Relaxed structures: MgCdZnS3

The amount of Ga in MgCdZnS3 was varied, by putting it in place of one Cd atom in cells of 36 and 24 atoms. In each cell the atoms and the lattice relaxed.

MgCdZnS3 (Cm), relaxed in r2SCAN+D3(BJ)-ATM:
{"group": "Cm", "cell": {"a": 13.182, "b": 3.956, "c": 5.636, "beta": 115.26}, "sites": [["Cd", "2a", 0.1687, 0.5, 0.6721], ["Mg", "2a", 0.497, 0.5, 0.9958], ["S", "2a", 0.1707, 0, 0.3957], ["S", "2a", 0.3385, 0.5, 0.1113], ["S", "2a", 0.4906, 0, 0.7399], ["Zn", "2a", 0.3345, 0, 0.3351]]}

Ga substituting for Cd in MgCdZnS3 (Cm), 16.7% Ga, spin-polarized, relaxed in r2SCAN:
36
Lattice="-6.6326 5.9434 -0.003 6.6326 5.9434 0.003 4.8191 0 -10.2176" pbc="T T T"
Mg 11.44 5.943 -10.212
S 4.127 1.989 -8.983
S 4.119 5.943 -8.974
S 4.127 9.898 -8.983
Zn 1.832 1.971 -8.522
Zn 1.825 5.943 -8.517
Zn 1.832 9.916 -8.522
S 1.31 3.955 -7.341
S 7.945 5.943 -7.323
S 1.31 7.932 -7.341
Cd -1.177 3.955 -6.812
Cd 5.456 5.943 -6.809
Cd -1.177 7.932 -6.812
S 4.798 3.966 -5.37
S -1.843 5.943 -5.392
S 4.798 7.921 -5.37
Mg 2.363 3.967 -5.124
Mg 8.997 5.943 -5.11
Mg 2.363 7.92 -5.124
S 1.693 1.986 -3.871
S 1.676 5.943 -3.866
S 1.693 9.901 -3.871
Zn -0.597 1.978 -3.393
Zn -0.614 5.943 -3.411
Zn -0.597 9.909 -3.393
S -1.105 3.962 -2.211
S 5.532 5.943 -2.186
S -1.105 7.924 -2.211
Cd 3.037 2.003 -1.711
Ga 3.049 5.943 -1.733
Cd 3.037 9.884 -1.711
S 2.422 4.041 -0.309
S -4.22 5.943 -0.286
S 2.422 7.846 -0.309
Mg -0.024 3.973 -0.014
Mg -0.024 7.914 -0.014

Ga substituting for Cd in MgCdZnS3 (Cm), 16.7% Ga, spin-polarized, relaxed in PBEsol:
36
Lattice="-6.5888 5.9153 0.0007 6.5888 5.9153 -0.0007 4.793 0 -10.1686" pbc="T T T"
S 4.099 1.976 -8.926
S 4.096 5.915 -8.919
S 4.099 9.854 -8.926
Zn 1.819 1.963 -8.476
Zn 1.815 5.915 -8.475
Zn 1.819 9.868 -8.476
S 1.299 3.939 -7.312
S 7.887 5.915 -7.299
S 1.299 7.892 -7.312
Cd -1.163 3.94 -6.778
Cd 5.423 5.915 -6.777
Cd -1.163 7.891 -6.778
S 4.783 3.945 -5.358
S -1.809 5.915 -5.368
S 4.783 7.885 -5.358
Mg 2.353 3.947 -5.1
Mg 8.944 5.915 -5.091
Mg 2.353 7.884 -5.1
S 1.682 1.975 -3.838
S 1.685 5.915 -3.816
S 1.682 9.855 -3.838
Zn -0.596 1.972 -3.378
Zn -0.604 5.915 -3.389
Zn -0.596 9.859 -3.378
S -1.103 3.944 -2.209
S 5.463 5.915 -2.194
S -1.103 7.886 -2.209
Cd -3.57 3.927 -1.701
Ga 3.027 5.915 -1.719
Cd -3.57 7.904 -1.701
S 2.419 4.013 -0.316
S -4.183 5.915 -0.29
S 2.419 7.817 -0.316
Mg -0.023 3.95 -0.012
Mg 6.571 5.915 -0.005
Mg -0.023 7.881 -0.012

Ga substituting for Cd in MgCdZnS3 (Cm), 16.7% Ga, spin-polarized, relaxed in r2SCAN+D3(BJ)-ATM:
36
Lattice="-6.6082 5.9183 -0.003 6.6082 5.9183 0.003 4.8013 0 -10.1765" pbc="T T T"
Mg 11.399 5.918 -10.169
S 4.112 1.982 -8.948
S 4.104 5.918 -8.938
S 4.112 9.855 -8.948
Zn 1.825 1.962 -8.488
Zn 1.819 5.918 -8.482
Zn 1.825 9.875 -8.488
S 1.307 3.937 -7.312
S 7.916 5.918 -7.293
S 1.307 7.899 -7.312
Cd -1.171 3.938 -6.786
Cd 5.436 5.918 -6.782
Cd -1.171 7.899 -6.786
S -1.839 5.918 -5.37
S 4.779 3.949 -5.346
S 4.779 7.887 -5.346
Mg 2.355 3.95 -5.104
Mg 8.962 5.918 -5.09
Mg 2.355 7.886 -5.104
S 1.686 1.978 -3.857
S 1.667 5.918 -3.85
S 1.686 9.859 -3.857
Zn -0.596 1.971 -3.377
Zn -0.616 5.918 -3.396
Zn -0.596 9.866 -3.377
S -1.101 3.946 -2.2
S 5.512 5.918 -2.174
S -1.101 7.891 -2.2
Cd 3.024 1.995 -1.705
Ga 3.04 5.918 -1.731
Cd 3.024 9.841 -1.705
S 2.414 4.028 -0.311
S -4.204 5.918 -0.284
S 2.414 7.808 -0.311
Mg -0.021 3.957 -0.015
Mg -0.021 7.88 -0.015

Ga substituting for Cd in MgCdZnS3 (Cm), 16.7% Ga, spin-polarized, relaxed in HSE06:
36
Lattice="-6.649 5.966 -0.0052 6.649 5.966 0.0052 4.8276 0 -10.242" pbc="T T T"
Mg 11.469 5.966 -10.233
S 4.142 1.996 -9.006
S 4.137 5.966 -8.997
S 4.142 9.937 -9.006
Zn 1.832 1.978 -8.542
Zn 1.828 5.966 -8.537
Zn 1.832 9.954 -8.542
S 1.304 3.97 -7.35
S 7.954 5.966 -7.328
S 1.304 7.962 -7.35
Cd -1.187 3.97 -6.829
Cd 5.461 5.966 -6.823
Cd -1.187 7.962 -6.829
S 4.807 3.981 -5.393
S -1.852 5.966 -5.418
S 4.807 7.951 -5.393
Mg 2.37 3.982 -5.137
Mg 9.019 5.966 -5.119
Mg 2.37 7.95 -5.137
S 1.709 1.994 -3.882
S 1.688 5.966 -3.881
S 1.709 9.938 -3.882
Zn -0.597 1.984 -3.402
Zn -0.614 5.966 -3.423
Zn -0.597 9.948 -3.402
S -1.114 3.977 -2.209
S 5.544 5.966 -2.18
S -1.114 7.955 -2.209
Cd 3.04 2.01 -1.713
Ga 3.053 5.966 -1.735
Cd 3.04 9.922 -1.713
S 2.423 4.053 -0.316
S -4.23 5.966 -0.297
S 2.423 7.879 -0.316
Mg -0.025 3.987 -0.014
Mg -0.025 7.945 -0.014

Ga substituting for Cd in MgCdZnS3 (Cm), 25% Ga, relaxed in r2SCAN:
24
Lattice="2.4158 3.9679 -5.1083 2.4158 -3.9679 -5.1083 -10.8412 3.9679 -5.0942" pbc="T T T"
S -2.889 1.99 -12.417
Cd -5.381 1.987 -11.914
S 0.614 1.949 -10.529
S -6.031 3.968 -10.475
Mg -1.829 1.998 -10.211
S -2.506 0 -8.989
S -2.483 3.968 -8.905
Zn -4.799 0 -8.505
Zn 1.83 1.984 -8.515
Zn -4.797 3.968 -8.491
S 1.32 0 -7.331
S -5.305 1.978 -7.309
Cd -1.168 0 -6.831
Cd -7.796 1.981 -6.806
Ga -1.17 3.968 -6.784
S -1.801 2.019 -5.421
S -8.447 3.968 -5.377
Mg 2.382 0 -5.12
Mg -4.245 1.97 -5.102
Mg 2.383 3.968 -5.125
S 1.704 -1.984 -3.878
S 1.704 1.984 -3.878
Zn -0.586 1.984 -3.407
S -1.138 0 -2.218

Ga substituting for Cd in MgCdZnS3 (Cm), 25% Ga, relaxed in PBEsol:
24
Lattice="2.4005 3.9508 -5.0818 2.4005 -3.9508 -5.0818 -10.7677 3.9508 -5.0655" pbc="T T T"
S -2.875 1.983 -12.362
Cd -5.342 1.979 -11.847
S 0.628 1.943 -10.485
S -5.971 3.951 -10.425
Mg -1.813 1.993 -10.16
S -2.489 0 -8.934
S -2.456 3.951 -8.832
Zn -4.769 0 -8.461
Zn 1.814 1.974 -8.469
Zn -4.765 3.951 -8.44
S 1.305 0 -7.303
S -5.275 1.968 -7.28
Cd -1.159 0 -6.802
Cd -7.742 1.972 -6.765
Ga -1.163 3.951 -6.739
S -1.772 2.008 -5.404
S -8.379 3.951 -5.357
Mg 2.369 0 -5.093
Mg -4.214 1.958 -5.078
Mg 2.364 3.951 -5.097
S 1.691 -1.974 -3.842
S 1.691 1.974 -3.842
Zn -0.586 1.976 -3.387
S -1.159 0 -2.213

Ga substituting for Cd in MgCdZnS3 (Cm), 25% Ga, relaxed in r2SCAN+D3(BJ)-ATM:
24
Lattice="2.4073 3.9508 -5.0879 2.4073 -3.9508 -5.0879 -10.8011 3.9508 -5.073" pbc="T T T"
S -2.877 1.982 -12.366
Cd -5.36 1.979 -11.867
S 0.612 1.939 -10.487
S -6.01 3.951 -10.432
Mg -1.82 1.99 -10.169
S -2.496 0 -8.954
S -2.475 3.951 -8.868
Zn -4.78 0 -8.468
Zn 1.823 1.975 -8.481
Zn -4.781 3.951 -8.455
S 1.316 0 -7.302
S -5.284 1.969 -7.278
Cd -1.163 0 -6.805
Cd -7.767 1.972 -6.779
Ga -1.164 3.951 -6.759
S -1.795 2.012 -5.399
S -8.415 3.951 -5.353
Mg 2.373 0 -5.101
Mg -4.227 1.961 -5.081
Mg 2.376 3.951 -5.106
S 1.698 -1.976 -3.864
S 1.698 1.976 -3.864
Zn -0.584 1.976 -3.393
S -1.133 0 -2.209

Ga substituting for Cd in MgCdZnS3 (Cm), 25% Ga, relaxed in HSE06:
24
Lattice="2.4183 3.9864 -5.1192 2.4183 -3.9864 -5.1192 -10.8637 3.9864 -5.1103" pbc="T T T"
S -2.905 1.999 -12.44
Cd -5.4 1.996 -11.94
S 0.612 1.963 -10.564
S -6.048 3.986 -10.514
Mg -1.834 2.009 -10.236
S -2.502 0 -9.017
S -2.48 3.986 -8.928
Zn -4.809 0 -8.527
Zn 1.831 1.995 -8.532
Zn -4.81 3.986 -8.513
S 1.316 0 -7.341
S -5.324 1.987 -7.321
Cd -1.176 0 -6.851
Cd -7.819 1.99 -6.821
Ga -1.185 3.986 -6.793
S -1.807 2.023 -5.445
S -8.466 3.986 -5.403
Mg 2.385 0 -5.131
Mg -4.252 1.978 -5.117
Mg 2.386 3.986 -5.132
S 1.717 -1.992 -3.887
S 1.717 1.992 -3.887
Zn -0.587 1.991 -3.413
S -1.156 0 -2.209
